Relaxed structures: TiSnTe4

A uniaxial stress strained TiSnTe4 along [010]. Positive strain is tensile. Indices refer to the conventional cell of the ordered crystal (P2/m). The atoms and the rest of the lattice relaxed, so that the only stress is the imposed one.

TiSnTe4 (P2/m), -2% uniaxial strain along [010], relaxed in PBE+D3(BJ) (VASP):
{"group": "P2/m", "cell": {"a": 6.213, "b": 3.753, "c": 7.31, "beta": 93.35}, "sites": [["Sn", "1f", 0, 0.5, 0.5], ["Te", "2m", 0.2788, 0, 0.3073], ["Te", "2n", 0.2678, 0.5, 0.8546], ["Ti", "1a", 0, 0, 0]]}

TiSnTe4 (P2/m), -1% uniaxial strain along [010], relaxed in PBE+D3(BJ) (VASP):
{"group": "P2/m", "cell": {"a": 6.191, "b": 3.791, "c": 7.292, "beta": 93.2}, "sites": [["Sn", "1f", 0, 0.5, 0.5], ["Te", "2m", 0.2785, 0, 0.3076], ["Te", "2n", 0.2676, 0.5, 0.8553], ["Ti", "1a", 0, 0, 0]]}

TiSnTe4 (P2/m), +1% uniaxial strain along [010], relaxed in PBE+D3(BJ) (VASP):
{"group": "P2/m", "cell": {"a": 6.154, "b": 3.868, "c": 7.261, "beta": 92.76}, "sites": [["Sn", "1f", 0, 0.5, 0.5], ["Te", "2m", 0.278, 0, 0.3076], ["Te", "2n", 0.2669, 0.5, 0.8558], ["Ti", "1a", 0, 0, 0]]}

TiSnTe4 (P2/m), +2% uniaxial strain along [010], relaxed in PBE+D3(BJ) (VASP):
{"group": "P2/m", "cell": {"a": 6.132, "b": 3.906, "c": 7.247, "beta": 92.47}, "sites": [["Sn", "1f", 0, 0.5, 0.5], ["Te", "2m", 0.278, 0, 0.3073], ["Te", "2n", 0.2667, 0.5, 0.8557], ["Ti", "1a", 0, 0, 0]]}

TiSnTe4 (P2/m), +2% uniaxial strain along [010], other dimensions held, relaxed in PBE+D3(BJ) (VASP):
{"group": "P2/m", "cell": {"a": 6.174, "b": 3.906, "c": 7.273, "beta": 93.01}, "sites": [["Sn", "1f", 0, 0.5, 0.5], ["Te", "2m", 0.2764, 0, 0.3084], ["Te", "2n", 0.2653, 0.5, 0.8574], ["Ti", "1a", 0, 0, 0]]}
